Relaxed structures: AuAg

Films of AuAg with (11-20) faces were cut to different thicknesses. Each has the bulk's composition, and bare surfaces. The in-plane lattice was held at the bulk's, and all atoms relaxed.

AuAg (P-6m2), relaxed in PBEsol (Quantum ESPRESSO):
{"group": "P-6m2", "cell": {"a": 2.866, "c": 4.73}, "sites": [["Ag", "1a", 0, 0, 0], ["Au", "1f", "2/3", "1/3", 0.5]]}

The (11-20) surface of AuAg (P-6m2), 5.7 Å film, relaxed in PBEsol (Quantum ESPRESSO):
8
Lattice="4.7301 0 0 0 4.9636 0 0 0 17.3095" pbc="T T F"
Ag 0 0.899 6.572
Au 2.365 2.415 6.695
Au 2.365 4.911 7.761
Ag 0 3.356 7.887
Ag 0 0.874 9.423
Au 2.365 2.43 9.549
Au 2.365 4.897 10.614
Ag 0 3.381 10.738

The (11-20) surface of AuAg (P-6m2), 7.2 Å film, relaxed in PBEsol (Quantum ESPRESSO):
10
Lattice="4.7301 0 0 0 4.9636 0 0 0 18.746" pbc="T T F"
Ag 0 0.884 6.556
Au 2.365 2.411 6.623
Ag 0 3.342 7.889
Au 2.365 4.93 7.86
Ag 0 0.823 9.373
Au 2.365 2.513 9.373
Ag 0 3.342 10.857
Au 2.365 4.93 10.886
Au 2.365 2.411 12.123
Ag 0 0.884 12.19

The (11-20) surface of AuAg (P-6m2), 8.6 Å film, relaxed in PBEsol (Quantum ESPRESSO):
12
Lattice="4.7301 0 0 0 4.9636 0 0 0 20.1826" pbc="T T F"
Ag 0 0.878 6.553
Au 2.365 2.4 6.67
Au 2.365 4.908 7.835
Ag 0 3.345 7.874
Ag 0 0.835 9.369
Au 2.365 2.524 9.45
Au 2.365 0.042 10.732
Ag 0 3.317 10.813
Ag 0 0.863 12.309
Au 2.365 2.427 12.348
Au 2.365 4.882 13.512
Ag 0 3.36 13.63

The (11-20) surface of AuAg (P-6m2), 10.1 Å film, relaxed in PBEsol (Quantum ESPRESSO):
14
Lattice="4.7301 0 0 0 4.9636 0 0 0 21.6191" pbc="T T F"
Ag 0 0.88 6.546
Au 2.365 2.387 6.653
Ag 0 3.344 7.87
Au 2.365 4.905 7.861
Ag 0 0.829 9.359
Au 2.365 2.516 9.414
Au 2.365 0.045 10.81
Ag 0 3.323 10.81
Au 2.365 2.516 12.205
Ag 0 0.829 12.26
Ag 0 3.344 13.749
Au 2.365 4.905 13.758
Au 2.365 2.387 14.966
Ag 0 0.88 15.073
